Computed properties of Fe2SiGe (Cm)

Fe2SiGe was derived from FeGe (C2/m) by replacing 50% of the Ge by Si in an ordered pattern.

Method
We optimised the atoms and lattice with plane-wave PBEsol in Quantum ESPRESSO, keeping the symmetry. We then ran r2SCAN (VASP) on the result. For comparison we relaxed it with the machine-learned potential PET-OMat-S.

Computing times, on virtual CPUs of a shared Intel Xeon server
Method | k-points | One run
PBEsol (Quantum ESPRESSO) | 11×11×8 | 8 min on 16 CPUs
r2SCAN (VASP) | 11×11×8 | not given
PET-OMat-S | n/a | under 1 s on 1 CPU
PBEsol+DMFT (w2dynamics) | 10×8×10 | not given
One run is the wall time to compute the 8-atom cell from scratch, at fixed geometry with those k-points, plus any analysis of its bands, orbitals and charges, which differs between methods. DMFT's k-points and times are for primitive cells, which can have fewer atoms, and one run covers its bands and all the iterations of its loop.

The density of states is a broadened average over interpolated bands, and can be 20% or more from the value at the Fermi level itself. The spins were started parallel, and another order may lie lower.

Structure
Monoclinic, Cm (No. 8), with a = 11.352 Å, b = 3.794 Å, c = 4.777 Å, β = 103.8°
Fe 2a (0.9989, 0, 0.006), 2a (0.9985, 0, 0.490), 2a (0.7934, 0, 0.650), 2a (0.2057, 0, 0.348)
Si 2a (0.8120, 0, 0.162), 2a (0.5731, 0, 0.303)
Ge 2a (0.1871, 0, 0.841), 2a (0.4312, 0, 0.701)

Stability
At 0 K, PET-OMat-S finds no imaginary vibration in a supercell of 64 atoms. Its PBEsol energy of mixing from FeGe and FeSi in the C2/m structure is +18 meV/atom.

Properties
Property | PBEsol | PET-OMat-S | r2SCAN
Formation energy (eV/atom) | −0.283 | −0.193 | n/a
Spin moment per atom (μB) | 0.60 | n/a | 0.75
Volume per atom (Å³) | 12.49 | 12.97 | n/a
Bulk modulus (GPa) | n/a | 140 | n/a
Density of states within 0.4 eV of E_F (states/eV per atom) | 0.75 | n/a | 0.55

It has no band gap in PBEsol, and the states at the Fermi level are mainly Fe d. Dynamical mean-field theory (PBEsol+DMFT in w2dynamics; U = 6.6 eV and J = 0.82 eV on Fe d) describes the paramagnet at 600 K. Such results depend on U and J. The paramagnet is a metal whose quasiparticles are damped, so its mass enhancement is rough. It has a mass enhancement of 2.0 and unscreened d moments of up to 0.9 μB.